Relaxed structures: HfTiN2

A uniaxial stress strained HfTiN2 along [1-100]. Positive strain is tensile. Indices refer to the conventional cell of the ordered crystal (P3m1). On the cubic axes of the simpler crystal in which Ti and Hf aren't told apart, [1-100] is of the type <211>. The atoms and the rest of the lattice relaxed, so that the only stress is the imposed one.

HfTiN2 (P3m1), -1% uniaxial strain along [1-100], relaxed in PBEsol (VASP):
{"group": "Cm", "cell": {"a": 5.306, "b": 3.099, "c": 15.047, "beta": 90.14}, "sites": [["Hf", "2a", 0.1662, 0.5, 0.8402], ["Hf", "2a", 0.167, 0.5, 0.3305], ["Hf", "2a", 0.3335, 0, 0.6626], ["N", "2a", 0.0006, 0, 0.2439], ["N", "2a", 0.1665, 0.5, 0.085], ["N", "2a", 0.1671, 0.5, 0.5766], ["N", "2a", 0.3326, 0, 0.9265], ["N", "2a", 0.3333, 0, 0.4164], ["N", "2a", 0.4998, 0.5, 0.7517], ["Ti", "2a", 0.0002, 0, 0.4971], ["Ti", "2a", 0.3336, 0, 0.162], ["Ti", "2a", 0.4996, 0.5, 0.0077]]}

HfTiN2 (P3m1), -0.5% uniaxial strain along [1-100], relaxed in PBEsol (VASP):
{"group": "Cm", "cell": {"a": 5.333, "b": 3.097, "c": 15.021, "beta": 90.07}, "sites": [["Hf", "2a", 0.1664, 0.5, 0.8402], ["Hf", "2a", 0.1668, 0.5, 0.3306], ["Hf", "2a", 0.3334, 0, 0.6625], ["N", "2a", 0.0003, 0, 0.244], ["N", "2a", 0.1666, 0.5, 0.085], ["N", "2a", 0.1669, 0.5, 0.5767], ["N", "2a", 0.333, 0, 0.9263], ["N", "2a", 0.3333, 0, 0.4164], ["N", "2a", 0.4999, 0.5, 0.7517], ["Ti", "2a", 0.0001, 0, 0.4971], ["Ti", "2a", 0.3334, 0, 0.1619], ["Ti", "2a", 0.4998, 0.5, 0.0077]]}

HfTiN2 (P3m1), +0.5% uniaxial strain along [1-100], relaxed in PBEsol (VASP):
{"group": "Cm", "cell": {"a": 5.387, "b": 3.092, "c": 14.971, "beta": 90.06}, "sites": [["Hf", "2a", 0.1668, 0.5, 0.6624], ["Hf", "2a", 0.3331, 0, 0.8402], ["Hf", "2a", 0.3335, 0, 0.3307], ["N", "2a", 0.0003, 0, 0.2442], ["N", "2a", 0.1663, 0.5, 0.9261], ["N", "2a", 0.1666, 0.5, 0.4162], ["N", "2a", 0.3333, 0, 0.085], ["N", "2a", 0.3336, 0, 0.5768], ["N", "2a", 0.4999, 0.5, 0.7517], ["Ti", "2a", 0.0001, 0, 0.4972], ["Ti", "2a", 0.1667, 0.5, 0.1617], ["Ti", "2a", 0.4998, 0.5, 0.0079]]}

HfTiN2 (P3m1), +1% uniaxial strain along [1-100], relaxed in PBEsol (VASP):
{"group": "Cm", "cell": {"a": 5.413, "b": 3.089, "c": 14.947, "beta": 90.12}, "sites": [["Hf", "2a", 0.1668, 0.5, 0.6623], ["Hf", "2a", 0.3328, 0, 0.8402], ["Hf", "2a", 0.3337, 0, 0.3307], ["N", "2a", 0.0006, 0, 0.2443], ["N", "2a", 0.1659, 0.5, 0.926], ["N", "2a", 0.1666, 0.5, 0.4162], ["N", "2a", 0.3332, 0, 0.085], ["N", "2a", 0.3339, 0, 0.5769], ["N", "2a", 0.4998, 0.5, 0.7517], ["Ti", "2a", 0.0002, 0, 0.4973], ["Ti", "2a", 0.1668, 0.5, 0.1616], ["Ti", "2a", 0.4997, 0.5, 0.0079]]}

HfTiN2 (P3m1), +1% uniaxial strain along [1-100], other dimensions held, relaxed in PBEsol (VASP):
{"group": "Cm", "cell": {"a": 5.413, "b": 3.094, "c": 14.996, "beta": 90.0}, "sites": [["Hf", "2a", 0.1668, 0.5, 0.3377], ["Hf", "2a", 0.3328, 0, 0.1598], ["Hf", "2a", 0.3337, 0, 0.6693], ["N", "2a", 0.0007, 0, 0.7557], ["N", "2a", 0.1658, 0.5, 0.0741], ["N", "2a", 0.1666, 0.5, 0.5839], ["N", "2a", 0.3332, 0, 0.9151], ["N", "2a", 0.3339, 0, 0.423], ["N", "2a", 0.4998, 0.5, 0.2483], ["Ti", "2a", 0.0002, 0, 0.5027], ["Ti", "2a", 0.1668, 0.5, 0.8384], ["Ti", "2a", 0.4997, 0.5, 0.9921]]}
